Relaxed structures: MoRh2Al

One point defect at a time was put into MoRh2Al: Mo vacancy; O interstitial. The perfect cell has 32 atoms. Its lattice was held, and the atoms relaxed.

MoRh2Al (P4/mmm), relaxed in PBEsol:
{"group": "P4/mmm", "cell": {"a": 2.809, "c": 6.942}, "sites": [["Al", "1d", 0.5, 0.5, 0.5], ["Mo", "1c", 0.5, 0.5, 0], ["Rh", "2g", 0, 0, 0.2675]]}

A neutral Mo vacancy in MoRh2Al (P4/mmm), 32-atom cell, relaxed in r2SCAN:
{"group": "I4/mmm", "cell": {"a": 7.986, "c": 13.898}, "sites": [["Al", "4d", 0, 0.5, 0.25], ["Al", "4e", 0, 0, 0.2477], ["Al", "8f", 0.25, 0.25, 0.25], ["Mo", "2b", 0, 0, 0.5], ["Mo", "4c", 0, 0.5, 0], ["Mo", "8h", 0.249, 0.249, 0], ["Rh", "16n", 0, 0.2482, 0.3665], ["Rh", "16n", 0, 0.2507, 0.1333]]}

A neutral Mo vacancy in MoRh2Al (P4/mmm), 32-atom cell, relaxed in PBEsol:
{"group": "I4/mmm", "cell": {"a": 7.946, "c": 13.884}, "sites": [["Al", "4d", 0, 0.5, 0.25], ["Al", "4e", 0, 0, 0.2479], ["Al", "8f", 0.25, 0.25, 0.25], ["Mo", "2b", 0, 0, 0.5], ["Mo", "4c", 0, 0.5, 0], ["Mo", "8h", 0.2488, 0.2488, 0], ["Rh", "16n", 0, 0.2484, 0.3676], ["Rh", "16n", 0, 0.2501, 0.1321]]}

A neutral O interstitial in MoRh2Al (P4/mmm), 32-atom cell, relaxed in r2SCAN:
{"group": "I4/mmm", "cell": {"a": 7.986, "c": 13.898}, "sites": [["Al", "8i", 0, 0.2439, 0], ["Al", "8j", 0, 0.2471, 0.5], ["Mo", "16n", 0, 0.2661, 0.2478], ["O", "2b", 0, 0, 0.5], ["Rh", "4e", 0, 0, 0.1188], ["Rh", "4e", 0, 0, 0.3526], ["Rh", "8g", 0, 0.5, 0.1109], ["Rh", "16m", 0.249, 0.249, 0.3858]]}

A neutral O interstitial in MoRh2Al (P4/mmm), 32-atom cell, relaxed in PBEsol:
{"group": "I4/mmm", "cell": {"a": 7.946, "c": 13.884}, "sites": [["Al", "8i", 0, 0.2448, 0], ["Al", "8j", 0, 0.2485, 0.5], ["Mo", "16n", 0, 0.2639, 0.2477], ["O", "2b", 0, 0, 0.5], ["Rh", "4e", 0, 0, 0.1188], ["Rh", "4e", 0, 0, 0.3539], ["Rh", "8g", 0, 0.5, 0.1124], ["Rh", "16m", 0.2488, 0.2488, 0.3848]]}
